Relaxed structures: AgCu

A uniaxial stress strained AgCu along [001]. Positive strain is tensile. Indices refer to the conventional cell of the ordered crystal (P21/m). On the tetragonal axes of the simpler crystal in which Cu and Ag aren't told apart, [001] is of the type <201>. The atoms and the rest of the lattice relaxed, so that the only stress is the imposed one.

AgCu (P21/m), relaxed in PBEsol (VASP):
{"group": "P2_1/m", "cell": {"a": 6.782, "b": 2.775, "c": 6.86, "beta": 119.33}, "sites": [["Ag", "2e", 0.1111, 0.75, 0.8872], ["Ag", "2e", 0.3062, 0.75, 0.3525], ["Cu", "2e", 0.1736, 0.25, 0.5934], ["Cu", "2e", 0.4948, 0.25, 0.1492]]}

AgCu (P21/m), -1.5% uniaxial strain along [001], relaxed in r2SCAN (VASP):
{"group": "P2_1/m", "cell": {"a": 6.829, "b": 2.817, "c": 6.889, "beta": 119.54}, "sites": [["Ag", "2e", 0.0485, 0.25, 0.6939], ["Ag", "2e", 0.2249, 0.75, 0.1116], ["Cu", "2e", 0.3461, 0.25, 0.4961], ["Cu", "2e", 0.421, 0.75, 0.8273]]}

AgCu (P21/m), -1.5% uniaxial strain along [001], relaxed in PBEsol (VASP):
{"group": "P2_1/m", "cell": {"a": 6.758, "b": 2.795, "c": 6.816, "beta": 119.33}, "sites": [["Ag", "2e", 0.0497, 0.25, 0.6939], ["Ag", "2e", 0.2227, 0.75, 0.1092], ["Cu", "2e", 0.3437, 0.25, 0.4928], ["Cu", "2e", 0.4219, 0.75, 0.8266]]}

AgCu (P21/m), -0.75% uniaxial strain along [001], relaxed in r2SCAN (VASP):
{"group": "P2_1/m", "cell": {"a": 6.868, "b": 2.806, "c": 6.881, "beta": 119.49}, "sites": [["Ag", "2e", 0.1126, 0.75, 0.8871], ["Ag", "2e", 0.3061, 0.75, 0.3529], ["Cu", "2e", 0.1727, 0.25, 0.5928], ["Cu", "2e", 0.4971, 0.25, 0.1502]]}

AgCu (P21/m), -0.75% uniaxial strain along [001], relaxed in PBEsol (VASP):
{"group": "P2_1/m", "cell": {"a": 6.809, "b": 2.784, "c": 6.82, "beta": 119.62}, "sites": [["Ag", "2e", 0.1132, 0.75, 0.8897], ["Ag", "2e", 0.354, 0.25, 0.3061], ["Cu", "2e", 0.1493, 0.75, 0.4939], ["Cu", "2e", 0.4058, 0.25, 0.8266]]}

AgCu (P21/m), +0.75% uniaxial strain along [001], relaxed in r2SCAN (VASP):
{"group": "P2_1/m", "cell": {"a": 6.814, "b": 2.789, "c": 6.985, "beta": 119.16}, "sites": [["Ag", "2e", 0.1138, 0.75, 0.8873], ["Ag", "2e", 0.3063, 0.75, 0.3502], ["Cu", "2e", 0.1733, 0.25, 0.5915], ["Cu", "2e", 0.498, 0.25, 0.1498]]}

AgCu (P21/m), +0.75% uniaxial strain along [001], relaxed in PBEsol (VASP):
{"group": "P2_1/m", "cell": {"a": 6.755, "b": 2.766, "c": 6.912, "beta": 119.15}, "sites": [["Ag", "2e", 0.1118, 0.75, 0.8874], ["Ag", "2e", 0.3063, 0.75, 0.3512], ["Cu", "2e", 0.1739, 0.25, 0.5928], ["Cu", "2e", 0.4953, 0.25, 0.149]]}

AgCu (P21/m), +1.5% uniaxial strain along [001], relaxed in r2SCAN (VASP):
{"group": "P2_1/m", "cell": {"a": 6.789, "b": 2.78, "c": 7.02, "beta": 118.76}, "sites": [["Ag", "2e", 0.0421, 0.25, 0.3487], ["Ag", "2e", 0.227, 0.75, 0.1129], ["Cu", "2e", 0.349, 0.25, 0.8508], ["Cu", "2e", 0.4168, 0.75, 0.5908]]}

AgCu (P21/m), +1.5% uniaxial strain along [001], relaxed in PBEsol (VASP):
{"group": "P2_1/m", "cell": {"a": 6.716, "b": 2.758, "c": 6.962, "beta": 118.82}, "sites": [["Ag", "2e", 0.0438, 0.25, 0.3502], ["Ag", "2e", 0.2245, 0.75, 0.1122], ["Cu", "2e", 0.347, 0.25, 0.8513], ["Cu", "2e", 0.4184, 0.75, 0.5927]]}

AgCu (P21/m), +1.5% uniaxial strain along [001], other dimensions held, relaxed in r2SCAN (VASP):
{"group": "P2_1/m", "cell": {"a": 6.867, "b": 2.797, "c": 6.985, "beta": 118.95}, "sites": [["Ag", "2e", 0.0415, 0.25, 0.3482], ["Ag", "2e", 0.2291, 0.75, 0.1151], ["Cu", "2e", 0.3489, 0.25, 0.8509], ["Cu", "2e", 0.4153, 0.75, 0.5893]]}

AgCu (P21/m), +1.5% uniaxial strain along [001], other dimensions held, relaxed in PBEsol (VASP):
{"group": "P2_1/m", "cell": {"a": 6.804, "b": 2.776, "c": 6.919, "beta": 119.02}, "sites": [["Ag", "2e", 0.0429, 0.25, 0.3496], ["Ag", "2e", 0.2266, 0.75, 0.1147], ["Cu", "2e", 0.3467, 0.25, 0.8516], ["Cu", "2e", 0.4164, 0.75, 0.5909]]}
